Computed properties of LaInAl2O6 (R32)

This crystal was derived from LaAlO3 (R-3c) by replacing 50% of the La by Y in an ordered pattern, then replacing Y by In.

Structure relaxed by PBEsol in the program VASP. Also run on that structure: G0W0@PBE (VASP). Relaxed separately: the machine-learned potential SevenNet-l3i5.

Computing times, on virtual CPUs of a shared Intel Xeon server
Method | k-points | One run
PBEsol (VASP) | 6×6×6 | 85 s on 1 CPU
r2SCAN (VASP) | 6×6×6 | 3.6 min on 1 CPU
r2SCAN0 (VASP) | 3×3×3 | 4.3 min on 4 CPUs
G0W0@PBE (VASP) | 3×3×3 | 7.4 min on 16 CPUs
SevenNet-l3i5 | n/a | 1.1 s on 1 CPU
One run is the wall time to compute the 10-atom cell from scratch, at fixed geometry with those k-points, plus any analysis of its bands, orbitals and charges, which differs between methods.

A machine-learned potential finds that this structure, once disturbed, distorts and gains at least 7 meV per atom. The G0W0@PBE gap is rough, as its k-mesh is coarse.

data_LaInAl2O6
_symmetry_space_group_name_H-M 'R32'
_symmetry_Int_Tables_number 155
_cell_length_a 5.274
_cell_length_b 5.274
_cell_length_c 13.013
_cell_angle_alpha 90
_cell_angle_beta 90
_cell_angle_gamma 120
loop_
_atom_site_label
_atom_site_fract_x
_atom_site_fract_y
_atom_site_fract_z
O1 0 0.4053 0.5
O2 0 0.5558 0
Al1 0 0 0.2525
In1 0 0 0.5
La1 0 0 0

La has 3 O at 2.34 Å; Al has 6 O at 1.87 to 1.95 Å; In has 3 O at 2.14 Å.

At 0 K, PBEsol finds it unstable, with imaginary vibration at the zone centre (down to 108i cm⁻¹).

Band gap (eV): PBEsol gives 1.85, G0W0@PBE gives 3.33
Formation energy (eV/atom): PBEsol gives −2.851, SevenNet-l3i5 gives −2.716
Volume per atom (Å³): PBEsol gives 10.45, SevenNet-l3i5 gives 10.76
Harmonic-mean electron mass (m_e): PBEsol gives 0.336
Mean electronic permittivity: PBEsol gives 4.79
Highest TO phonon at Γ (cm⁻¹): PBEsol gives 745, SevenNet-l3i5 gives 726

In PBEsol the gap is indirect; the valence edge is mainly O p; the conduction edge is mainly In s and O p. The hybrid r2SCAN0 in the program VASP disagrees on the band gap, giving 4.61 eV.